Computed properties of KMg4Bi3 (P4/mmm)

KMg4Bi3 was modelled from KMg4Sb3 (P4/mmm) by replacing Sb by Bi.

Structure relaxed by PBEsol in the program VASP. Also run on that structure: the hybrid HSE06 (VASP). Relaxed separately: the machine-learned potential PET-MAD-S 1.6+D3(BJ).

Computing times, on virtual CPUs of a shared AMD EPYC server
Method | k-points | One run
PBEsol (VASP) | 5×5×2 | 74 s on 1 CPU
r2SCAN (VASP) | 5×5×2 | 2.9 min on 1 CPU
MGGAC (VASP) | 5×5×2 | 3 min on 1 CPU
HSE06 (VASP) | 3×3×1 | 2 min on 1 CPU
PET-MAD-S 1.6+D3(BJ) | n/a | under 1 s on 1 CPU
One run is the wall time to compute the 8-atom cell from scratch, at fixed geometry with those k-points, plus any analysis of its bands, orbitals and charges, which differs between methods.

Spin-orbit coupling is left out of the properties listed below, though the crystal holds Bi. For the thermal conductivity, force constants were fitted to randomly displaced supercells, with k-meshes of their own, for the phonons' Boltzmann equation with three-phonon, four-phonon and isotope scattering. The crystal is perfect, ordered and at its 0 K volume, and conduction and scattering by electrons are left out. With r2SCAN or PBEsol, half of about 90 measured crystals came within a fifth and nine in ten within a factor of 2, not counting the softest and most anharmonic, for which no value is given. Heat that tunnels between modes is added, by Wigner's formula. Where no program gave Born charges under r2SCAN, PBEsol's were used, which in eleven tests changed a value by up to 4%. A learned potential lacks long-range dipole forces, and is typically 10 to 25% from DFT.

Band gap (eV): PBEsol gives 0.34, HSE06 gives 0.79
Formation energy (eV/atom): PBEsol gives −0.340, PET-MAD-S 1.6+D3(BJ) gives −0.478
Volume per atom (Å³): PBEsol gives 31.43, PET-MAD-S 1.6+D3(BJ) gives 31.29
Mean lattice thermal conductivity at 300 K (W/(m K)): PBEsol gives 1.15, PET-MAD-S 1.6+D3(BJ) gives 2.02

In PBEsol the gap is nearly direct; the valence edge is mainly Bi p.

At 0 K, PBEsol finds no imaginary vibration at the zone centre.

Tetragonal, P4/mmm (No. 123), with a = 4.753 Å, c = 11.131 Å
Mg 4i (0, 1/2, 0.3316)
K 1a (0, 0, 0)
Bi 1b (0, 0, 1/2), 2h (1/2, 1/2, 0.1821)